Orthorhombic Ni2VP3 from first principles

The starting structure is a calculated one from the Alexandria database (agm003427646).

Method
We optimised the atoms and lattice with plane-wave r2SCAN in VASP, keeping the symmetry. We then ran the hybrid HSE06 (VASP) on the result. For comparison we relaxed it with PBEsol (Quantum ESPRESSO) and the machine-learned potential MACE-MPA-0.

Computing times, on virtual CPUs of a shared Intel Xeon server
Method | k-points | One run
r2SCAN (VASP) | 10×4×6 | not given
PBEsol (Quantum ESPRESSO) | 10×4×6 | 3.7 min on 8 CPUs
r2SCAN-L (VASP) | 10×4×6 | not given
HSE06 (VASP) | 10×4×6 | not given
MACE-MPA-0 | n/a | under 1 s on 1 CPU
PBEsol+DMFT (w2dynamics) | 12×8×4 | not given
One run is the wall time to compute the 12-atom cell from scratch, at fixed geometry with those k-points, plus any analysis of its bands, orbitals and charges, which differs between methods. HSE06 (VASP) takes its exact exchange from every second k-point along each axis. DMFT's k-points and times are for primitive cells, which can have fewer atoms, and one run covers its bands and all the iterations of its loop.

The properties listed below are for a state with no moment on Ni. The formation energy's elemental references include orthorhombic P. HSE06 tends to make a metal's bands too wide and its moments too large, so a GGA is often nearer to measurement. The density of states is a broadened average over interpolated bands, and can be 20% or more from the value at the Fermi level itself.

Structure
data_Ni2VP3
_symmetry_space_group_name_H-M 'Pmc21'
_symmetry_Int_Tables_number 26
_cell_length_a 3.224
_cell_length_b 8.721
_cell_length_c 5.198
_cell_angle_alpha 90
_cell_angle_beta 90
_cell_angle_gamma 90
loop_
_atom_site_label
_atom_site_fract_x
_atom_site_fract_y
_atom_site_fract_z
P1 0 0.3799 0.1692
P2 0.5 0.0717 0.3364
P3 0.5 0.7163 0.2957
V1 0 0.1092 0
Ni1 0 0.223 0.5006
Ni2 0.5 0.4758 0.486

Properties
Method | Formation energy (eV/atom) | Volume per atom (Å³) | Bulk modulus (GPa) | Density of states within 0.4 eV of E_F (states/eV per atom)
r2SCAN | −0.594 | 12.18 | n/a | 0.42
HSE06 | n/a | n/a | n/a | 0.27
PBEsol | −0.666 | 11.92 | n/a | 0.45
MACE-MPA-0 | −0.565 | 12.04 | 152 | n/a

It has no band gap in r2SCAN, and the states at the Fermi level are mainly Ni d and V d. It has none in HSE06 either. Dynamical mean-field theory (PBEsol+DMFT in w2dynamics; U = 8.5 eV and J = 0.93 eV on Ni d; U = 4.9 eV and J = 0.64 eV on V d; a static U of 2 eV on P p) describes the paramagnet at 600 K. Such results depend on U and J, and some true Mott insulators stay metals. The paramagnet is a Fermi liquid. It has a mass enhancement of 1.2 and no large unscreened d moment.

Stability
At 0 K, MACE-MPA-0 finds no imaginary vibration in a supercell of 48 atoms.